Relaxed structures: ScAgCuIn

In ScAgCuIn, every Sc atom was replaced by Mg, Y or Hf. Each began in the structure of ScAgCuIn, and the atoms and the lattice relaxed within its symmetry.

ScAgCuIn (F-43m), relaxed in OFR2 (VASP):
{"group": "F-43m", "cell": {"a": 6.525}, "sites": [["Ag", "4d", 0.25, 0.25, 0.75], ["Cu", "4c", 0.25, 0.25, 0.25], ["In", "4b", 0, 0, 0.5], ["Sc", "4a", 0, 0, 0]]}

ScAgCuIn (F-43m), relaxed in SCAN (VASP):
{"group": "F-43m", "cell": {"a": 6.534}, "sites": [["Ag", "4d", 0.25, 0.25, 0.75], ["Cu", "4c", 0.25, 0.25, 0.25], ["In", "4b", 0, 0, 0.5], ["Sc", "4a", 0, 0, 0]]}

MgAgCuIn (F-43m), relaxed in LDA (VASP):
{"group": "F-43m", "cell": {"a": 6.395}, "sites": [["Ag", "4d", 0.25, 0.25, 0.75], ["Cu", "4c", 0.25, 0.25, 0.25], ["In", "4b", 0, 0, 0.5], ["Mg", "4a", 0, 0, 0]]}

MgAgCuIn (F-43m), relaxed in OFR2 (VASP):
{"group": "F-43m", "cell": {"a": 6.467}, "sites": [["Ag", "4d", 0.25, 0.25, 0.75], ["Cu", "4c", 0.25, 0.25, 0.25], ["In", "4b", 0, 0, 0.5], ["Mg", "4a", 0, 0, 0]]}

MgAgCuIn (F-43m), relaxed in SCAN (VASP):
{"group": "F-43m", "cell": {"a": 6.46}, "sites": [["Ag", "4d", 0.25, 0.25, 0.75], ["Cu", "4c", 0.25, 0.25, 0.25], ["In", "4b", 0, 0, 0.5], ["Mg", "4a", 0, 0, 0]]}

YAgCuIn (F-43m), relaxed in OFR2 (VASP):
{"group": "F-43m", "cell": {"a": 6.731}, "sites": [["Ag", "4d", 0.25, 0.25, 0.75], ["Cu", "4c", 0.25, 0.25, 0.25], ["In", "4b", 0, 0, 0.5], ["Y", "4a", 0, 0, 0]]}

YAgCuIn (F-43m), relaxed in SCAN (VASP):
{"group": "F-43m", "cell": {"a": 6.753}, "sites": [["Ag", "4d", 0.25, 0.25, 0.75], ["Cu", "4c", 0.25, 0.25, 0.25], ["In", "4b", 0, 0, 0.5], ["Y", "4a", 0, 0, 0]]}

HfAgCuIn (F-43m), relaxed in LDA (VASP):
{"group": "F-43m", "cell": {"a": 6.44}, "sites": [["Ag", "4d", 0.25, 0.25, 0.75], ["Cu", "4c", 0.25, 0.25, 0.25], ["Hf", "4a", 0, 0, 0], ["In", "4b", 0, 0, 0.5]]}

HfAgCuIn (F-43m), relaxed in OFR2 (VASP):
{"group": "F-43m", "cell": {"a": 6.506}, "sites": [["Ag", "4d", 0.25, 0.25, 0.75], ["Cu", "4c", 0.25, 0.25, 0.25], ["Hf", "4a", 0, 0, 0], ["In", "4b", 0, 0, 0.5]]}

HfAgCuIn (F-43m), relaxed in SCAN (VASP):
{"group": "F-43m", "cell": {"a": 6.503}, "sites": [["Ag", "4d", 0.25, 0.25, 0.75], ["Cu", "4c", 0.25, 0.25, 0.25], ["Hf", "4a", 0, 0, 0], ["In", "4b", 0, 0, 0.5]]}

YAgCuIn (F-43m), held on the lattice of ScAgCuIn, relaxed in r2SCAN (our DFT code):
{"group": "F-43m", "cell": {"a": 6.566}, "sites": [["Ag", "4d", 0.25, 0.25, 0.75], ["Cu", "4c", 0.25, 0.25, 0.25], ["In", "4b", 0, 0, 0.5], ["Y", "4a", 0, 0, 0]]}

YAgCuIn (F-43m), held on the lattice of ScAgCuIn, relaxed in PBEsol (our DFT code):
{"group": "F-43m", "cell": {"a": 6.513}, "sites": [["Ag", "4d", 0.25, 0.25, 0.75], ["Cu", "4c", 0.25, 0.25, 0.25], ["In", "4b", 0, 0, 0.5], ["Y", "4a", 0, 0, 0]]}

YAgCuIn (F-43m), held on the lattice of ScAgCuIn, relaxed in LDA (VASP):
{"group": "F-43m", "cell": {"a": 6.44}, "sites": [["Ag", "4d", 0.25, 0.25, 0.75], ["Cu", "4c", 0.25, 0.25, 0.25], ["In", "4b", 0, 0, 0.5], ["Y", "4a", 0, 0, 0]]}

YAgCuIn (F-43m), held on the lattice of ScAgCuIn, relaxed in OFR2 (VASP):
{"group": "F-43m", "cell": {"a": 6.525}, "sites": [["Ag", "4d", 0.25, 0.25, 0.75], ["Cu", "4c", 0.25, 0.25, 0.25], ["In", "4b", 0, 0, 0.5], ["Y", "4a", 0, 0, 0]]}

YAgCuIn (F-43m), held on the lattice of ScAgCuIn, relaxed in SCAN (VASP):
{"group": "F-43m", "cell": {"a": 6.534}, "sites": [["Ag", "4d", 0.25, 0.25, 0.75], ["Cu", "4c", 0.25, 0.25, 0.25], ["In", "4b", 0, 0, 0.5], ["Y", "4a", 0, 0, 0]]}
